Orthorhombic DyMo2Co10 from first principles

The starting structure is Materials Project mp-1225767.

Method
VASP relaxed the atoms and the lattice in PBE, with PBE PAW potentials (Co, Mo_pv, Dy_3), a 520 eV cutoff, Gaussian smearing of 0.1 eV and 6×6×6 k-points along the computed cell's own vectors. The spins are collinear and spin–orbit coupling is left out, so no moment has an orbital part. An atom's moment is the part within a sphere round it, so the atoms' moments needn't add up to the cell's. In a test, such moments on V to Ni lay typically 0.2 to 0.4 μB from measured ordered moments. In a test, a search of spin orders like the one below ended with antiparallel spins for three in four known antiferromagnets, and with parallel ones for seven in eight ferromagnets.

Computing times, on virtual CPUs of a shared Intel Xeon server
Method | k-points | Work | Runs | Total CPU time
PBE (VASP) | 6×6×6 | 1 cell of 13 atoms, relaxed | 5 | 19 h
A total includes any relaxation, mostly from another method's geometry, and further runs for band edges, spin states, other properties or references, whose cells and meshes can differ.

The 4f electrons of Dy are frozen in the core, as in Dy³⁺, so no computed moment includes theirs. By Hund's rules the free ion has 10 μB, from spin and orbit together, and a crystal's field can lower that. The PBE formation energy is against the pure elements, each relaxed by the same method, and has no fitted corrections. In a test on known compounds, such values lay typically 0.05 eV per atom from measured enthalpies, and over 0.18 in one case of ten. It doesn't show whether the crystal is stable against other compounds.

Structure
The crystal is orthorhombic, Immm (No. 71), with a = 4.667 Å, b = 8.415 Å, c = 8.421 Å. These and the sites are of the conventional cell, and the computed one has 13 atoms.

Element | Site | Position | Spin moment in PBE, without the 4f electrons of Dy (μB)
Co | 4h | 1/2, 0.2108, 0 | 1.44
Co | 4j | 1/2, 0, 0.2201 | 1.05
Co | 8k | 1/4, 1/4, 1/4 | 1.29
Co | 4g | 0, 0.3594, 0 | 1.63
Mo | 4i | 0, 0, 0.3586 | −0.20
Dy | 2a | 0, 0, 0 | −0.27

Results
Property | Method and value
Net spin moment of the 13-atom cell, without the 4f electrons of Dy | PBE gives 12.51 μB
Formation energy | PBE gives −0.037 eV/atom
Volume | PBE gives 12.72 Å³ per atom

In PBE the state given has parallel spins, and no gap or one of under 0.1 eV. Its spins started with sizes of 2.5 μB on Co. The crystal was first relaxed from a start with parallel spins, and two other patterns of signs were then tried at that geometry. The first state is the one given. The nearest other had antiparallel spins that cancel, and lay 75 meV per atom of Co above it. An order that wasn't tried may lie lower. The relaxation kept the symmetry of the atoms and their starting spins. Any distortions of under 0.02 Å were then averaged out.

Experiment
The measured saturation moment per atom is 0.02308 μB at 4 K (Zeng et al., 1994; on samples of about this composition whose sites are disordered; it includes the orbital moment).